Relaxed structures from a DFT study of interstitial Cu in BN (F-43m)

They can include metastable forms, forms that only their symmetry keeps from distorting, and reference structures, such as a clean host or a free molecule. Many lattices were held, and may come from another functional.

A supercell with the defect (32 B, 1 Cu and 32 N atoms, charge -1), relaxed in r2SCAN:
65
Lattice="0 7.2267 0 -7.2267 0 0 0 0 7.2267" pbc="T T T"
B -1.831 1.778 0.01
B -5.393 1.857 0.027
B -3.599 3.617 0.009
B -7.181 3.657 0.046
B -5.412 5.437 0.009
B -1.807 5.435 0.036
B -0.037 7.22 0.009
N -6.328 0.916 0.899
N -2.749 0.896 0.907
N -4.486 2.714 0.934
N -0.9 2.708 0.907
N -2.703 4.505 0.918
N -6.31 4.553 0.945
N -4.519 6.325 0.901
N -0.907 6.293 0.913
B -5.426 0.002 1.789
B -3.629 1.8 1.791
B -0.016 1.797 1.793
B -5.411 3.617 1.821
B -1.796 3.595 1.816
B -7.221 5.429 1.8
B -3.614 5.402 1.806
B -1.82 7.174 1.754
N -0.918 0.791 2.594
N -4.513 0.896 2.671
N -6.339 2.719 2.728
N -2.741 2.68 2.68
N -4.502 4.505 2.717
N -0.894 4.551 2.69
N -6.311 6.296 2.676
N -2.726 6.298 2.694
B -2.018 1.524 3.402
B -5.41 1.778 3.589
B -3.604 3.595 3.624
B -7.148 3.782 3.606
B -5.385 5.435 3.614
B -1.812 5.429 3.608
B -7.196 7.183 3.566
B -3.666 7.174 3.6
N -6.195 0.762 4.348
B -1.075 2.067 4.346
N -2.826 0.791 4.502
N -4.513 2.708 4.521
N -6.242 4.602 4.524
N -2.73 4.551 4.526
N -4.508 6.293 4.513
N -0.904 6.324 4.516
N -0.766 3.259 4.654
B -3.627 1.797 5.404
B -3.62 5.429 5.426
B -7.207 5.464 5.44
B -5.411 7.22 5.383
Cu -7.1 1.777 5.547
B -5.374 3.657 5.465
B -1.814 3.782 5.499
B -1.854 7.183 5.451
N -4.521 0.916 6.319
N -2.692 2.719 6.307
N -4.476 4.553 6.337
N -6.318 6.346 6.329
N -2.744 6.296 6.336
N -0.896 4.602 6.405
N -1.072 0.762 6.452
N -6.138 2.905 6.508
B -3.631 0.002 7.22

A supercell with the defect (108 B, 1 Cu and 108 N atoms, charge -1), relaxed in r2SCAN:
217
Lattice="0 10.84 0 -10.84 0 0 0 0 10.84" pbc="T T T"
B -5.422 1.807 0
B -1.829 1.78 0.014
B -8.998 1.862 0.035
B -7.203 3.63 0.018
B -9.01 5.449 0.023
B -5.413 5.426 0.007
B -1.799 5.468 0.047
B -10.835 7.246 0.014
B -7.22 7.238 0.005
B -3.621 7.228 0.007
B -5.428 9.033 0.001
B -1.822 9.018 0.011
B -3.631 10.828 0.007
B -0.041 10.824 0.008
B -10.79 3.669 0.055
N -9.942 0.914 0.905
N -6.324 0.905 0.904
N -2.75 0.9 0.934
N -4.517 2.712 0.904
N -0.897 2.715 0.91
N -6.307 4.527 0.917
N -2.71 4.523 0.912
N -8.115 6.342 0.918
N -4.516 6.323 0.91
N -0.901 6.355 0.936
N -9.932 8.139 0.911
N -6.324 8.134 0.907
N -2.721 8.122 0.914
N -8.134 9.945 0.899
N -4.531 9.929 0.907
N -0.914 9.904 0.933
N -8.078 2.724 0.955
N -9.918 4.575 0.964
B -9.04 0.01 1.798
B -7.21 1.815 1.822
B -3.628 1.8 1.814
B 0 1.81 1.802
B -9.015 3.63 1.829
B -5.413 3.616 1.812
B -1.802 3.612 1.806
B -10.829 5.446 1.835
B -7.217 5.427 1.816
B -3.613 5.417 1.812
B -9.027 7.238 1.813
B -5.42 7.227 1.809
B -1.808 7.231 1.819
B -7.23 9.039 1.802
B -3.623 9.027 1.806
B -0.006 9.027 1.815
B -5.429 10.838 1.803
B -1.82 10.831 1.811
N -8.129 0.905 2.709
N -4.533 0.898 2.708
N -0.909 0.899 2.708
N -9.933 2.715 2.715
N -6.314 2.712 2.72
N -2.715 2.708 2.711
N -8.117 4.527 2.726
N -4.514 4.516 2.715
N -0.902 4.521 2.718
N -9.929 6.338 2.725
N -6.318 6.325 2.715
N -2.713 6.318 2.715
N -8.126 8.134 2.709
N -4.522 8.123 2.709
N -0.906 8.119 2.712
N -9.936 9.936 2.705
N -6.329 9.934 2.704
N -2.724 9.923 2.706
B -9.033 1.807 3.611
B -5.427 1.803 3.606
B -1.815 1.797 3.605
B -10.839 3.614 3.615
B -7.221 3.616 3.62
B -3.614 3.609 3.613
B -9.026 5.426 3.62
B -5.417 5.416 3.616
B -1.807 5.417 3.616
B -10.838 7.228 3.611
B -7.224 7.227 3.613
B -3.617 7.217 3.611
B -9.032 9.033 3.605
B -5.426 9.027 3.607
B -1.813 9.01 3.594
B -7.23 10.838 3.604
B -3.629 10.828 3.598
B -0.003 10.83 3.6
N -9.935 0.898 4.508
N -6.325 0.898 4.5
N -2.73 0.881 4.487
N -8.13 2.712 4.517
N -4.533 2.703 4.5
N -0.908 2.703 4.514
N -9.934 4.522 4.516
N -6.318 4.516 4.52
N -2.71 4.511 4.521
N -8.123 6.323 4.517
N -4.517 6.315 4.516
N -0.903 6.332 4.507
N -9.931 8.119 4.501
N -6.324 8.123 4.511
N -2.719 8.115 4.505
N -8.126 9.929 4.502
N -4.528 9.923 4.505
N -0.91 9.89 4.471
B -1.82 10.767 5.347
B -7.218 1.8 5.405
B -3.65 1.793 5.383
B -0.018 1.787 5.406
B -9.036 3.614 5.424
B -5.42 3.609 5.419
B -1.804 3.599 5.422
B -10.838 5.444 5.402
B -7.221 5.417 5.42
B -3.612 5.414 5.421
B -9.026 7.228 5.412
B -5.422 7.217 5.416
B -1.81 7.225 5.413
B -10.836 9.006 5.392
B -7.227 9.027 5.41
B -3.627 9.01 5.406
B -9.025 10.828 5.402
B -5.435 10.828 5.404
N -0.923 0.774 6.195
N -8.099 0.9 6.283
N -4.546 0.881 6.303
N -9.954 2.718 6.338
N -6.322 2.708 6.319
N -2.759 2.675 6.274
N -8.121 4.523 6.323
N -4.512 4.511 6.324
N -0.895 4.566 6.295
N -9.924 6.34 6.316
N -6.318 6.318 6.32
N -2.715 6.329 6.318
N -8.119 8.121 6.312
N -4.528 8.115 6.314
N -0.906 8.121 6.312
N -9.928 9.883 6.273
N -6.327 9.923 6.309
N -2.735 9.894 6.298
B -2.024 1.514 7.006
B -9.019 1.779 7.204
B -5.428 1.797 7.218
B -7.227 3.612 7.231
B -3.611 3.599 7.229
B -10.756 3.795 7.221
B -5.417 5.417 7.226
B -1.81 5.443 7.223
B -8.987 5.468 7.234
B -10.834 7.233 7.223
B -7.213 7.231 7.225
B -3.62 7.225 7.223
B -9.022 9.018 7.211
B -5.439 9.011 7.22
B -1.815 9.021 7.218
B -10.815 10.781 7.171
B -7.222 10.831 7.213
B -3.685 10.768 7.213
N -9.809 0.752 7.952
B -1.08 2.076 7.953
N -2.837 0.776 8.11
N -6.326 0.899 8.125
N -8.124 2.715 8.136
N -4.519 2.703 8.125
N -6.315 4.521 8.131
N -9.844 4.623 8.142
N -2.738 4.566 8.138
N -4.527 6.332 8.13
N -0.898 6.337 8.135
N -8.097 6.355 8.132
N -9.931 8.131 8.126
N -6.322 8.119 8.127
N -2.721 8.121 8.127
N -8.1 9.904 8.119
N -4.562 9.891 8.123
N -0.914 9.92 8.12
N -0.767 3.27 8.267
B -7.231 1.81 9.033
B -3.626 1.788 9.015
B -5.418 3.614 9.034
B -7.198 5.446 9.044
B -3.631 5.444 9.035
B -9.018 7.246 9.038
B -5.422 7.229 9.035
B -1.81 7.233 9.039
B -7.218 9.027 9.027
B -3.641 9.006 9.037
B -0.004 9.037 9.028
B -9.024 10.824 8.992
B -5.433 10.83 9.029
B -8.978 3.669 9.083
B -1.812 3.796 9.118
B -10.81 5.473 9.063
B -1.861 10.781 9.058
Cu -10.713 1.778 9.161
N -8.128 0.914 9.931
N -4.525 0.898 9.938
N -6.318 2.715 9.94
N -2.695 2.718 9.919
N -4.517 4.522 9.939
N -6.308 6.338 9.944
N -2.718 6.34 9.949
N -8.123 8.14 9.941
N -4.532 8.119 9.942
N -0.907 8.131 9.942
N -9.945 9.936 9.928
N -6.328 9.936 9.937
N -2.76 9.883 9.945
N -8.069 4.575 9.956
N -0.891 4.624 10.03
N -9.916 6.357 9.957
N -1.081 0.752 10.065
N -9.744 2.915 10.129
B -7.235 0.01 10.833
B -3.609 3.614 10.837
B -9.038 9.047 10.835

A supercell with the defect (32 B, 1 Cu and 32 N atoms, charge -1), relaxed in HSE06 with r2SCAN's correction to the forces for the k-mesh:
65
Lattice="0 7.1949 0 -7.1949 0 0 0 0 7.1949" pbc="T T T"
B -5.367 1.848 0.026
B -1.826 1.772 0.007
B -7.152 3.643 0.043
B -3.585 3.601 0.005
B -5.39 5.412 0.004
B -1.802 5.411 0.03
B -0.038 7.187 0.005
N -6.303 0.91 0.892
N -2.739 0.891 0.902
N -4.467 2.7 0.93
N -0.899 2.694 0.9
N -6.286 4.532 0.939
N -2.694 4.483 0.911
N -4.502 6.295 0.895
N -0.906 6.263 0.905
B -1.815 7.141 1.74
B -5.404 0.002 1.777
B -3.612 1.792 1.781
B -0.017 1.788 1.781
B -5.388 3.601 1.808
B -1.789 3.579 1.805
B -7.191 5.405 1.788
B -3.601 5.378 1.793
N -0.917 0.784 2.579
N -4.495 0.891 2.658
N -6.315 2.704 2.713
N -2.728 2.666 2.668
N -4.486 4.483 2.703
N -0.893 4.528 2.676
N -6.286 6.266 2.662
N -2.717 6.268 2.68
B -2.012 1.512 3.38
B -7.168 7.15 3.544
B -5.386 1.772 3.567
B -3.588 3.579 3.604
B -7.117 3.762 3.584
B -5.363 5.411 3.592
B -1.805 5.404 3.588
B -3.653 7.141 3.579
N -6.172 0.756 4.323
B -1.064 2.044 4.329
N -2.817 0.785 4.48
N -4.497 2.694 4.498
N -2.721 4.529 4.504
N -6.219 4.579 4.502
N -4.492 6.263 4.491
N -0.904 6.293 4.493
N -0.765 3.237 4.633
B -3.612 1.788 5.376
B -5.351 3.643 5.436
B -7.178 5.437 5.41
B -3.605 5.405 5.397
B -1.849 7.15 5.42
B -5.388 7.187 5.355
Cu -7.06 1.769 5.528
B -1.81 3.762 5.472
N -4.505 0.91 6.289
N -2.685 2.704 6.277
N -4.458 4.532 6.306
N -6.294 6.316 6.298
N -2.735 6.266 6.306
N -1.074 0.756 6.419
N -0.895 4.579 6.373
N -6.108 2.897 6.484
B -3.616 0.002 7.184

A supercell with the defect (32 B, 1 Cu and 32 N atoms, charge -1), relaxed in PBEsol with r2SCAN's correction to the forces for the k-mesh:
65
Lattice="0 7.2134 0 -7.2134 0 0 0 0 7.2134" pbc="T T T"
B -5.382 1.85 0.024
B -1.829 1.779 0.008
B -3.595 3.61 0.005
B -7.173 3.651 0.042
B -5.404 5.426 0.003
B -1.806 5.425 0.03
B -0.034 7.207 0.005
N -6.318 0.912 0.896
N -2.746 0.894 0.904
N -4.48 2.707 0.931
N -0.901 2.702 0.903
N -6.302 4.543 0.941
N -2.701 4.495 0.913
N -4.513 6.311 0.898
N -0.908 6.279 0.907
B -1.82 7.16 1.744
B -5.417 0.002 1.782
B -3.621 1.798 1.786
B -0.016 1.794 1.786
B -5.402 3.61 1.812
B -1.794 3.59 1.81
B -7.21 5.42 1.793
B -3.61 5.392 1.797
N -0.918 0.787 2.584
N -4.507 0.894 2.665
N -6.331 2.711 2.72
N -2.736 2.677 2.675
N -4.498 4.495 2.71
N -0.896 4.54 2.683
N -6.302 6.283 2.67
N -2.724 6.285 2.687
B -2.023 1.517 3.381
B -5.399 1.78 3.578
B -3.596 3.59 3.614
B -7.136 3.769 3.592
B -5.377 5.425 3.6
B -1.809 5.418 3.598
B -7.188 7.17 3.554
B -3.662 7.161 3.587
N -6.188 0.76 4.336
B -1.064 2.034 4.341
N -2.825 0.789 4.494
N -4.508 2.702 4.51
N -2.728 4.54 4.515
N -6.236 4.589 4.514
N -4.504 6.279 4.503
N -0.906 6.311 4.505
N -0.77 3.241 4.643
B -3.62 1.794 5.391
B -5.365 3.651 5.447
B -3.614 5.42 5.411
B -7.196 5.45 5.424
B -5.402 7.207 5.372
B -1.853 7.17 5.433
Cu -7.075 1.767 5.548
B -1.816 3.77 5.485
N -4.515 0.912 6.306
N -2.692 2.712 6.294
N -4.47 4.543 6.323
N -6.309 6.331 6.315
N -2.741 6.283 6.322
N -1.075 0.759 6.437
N -0.897 4.59 6.389
N -6.126 2.902 6.498
B -3.625 0.002 7.203
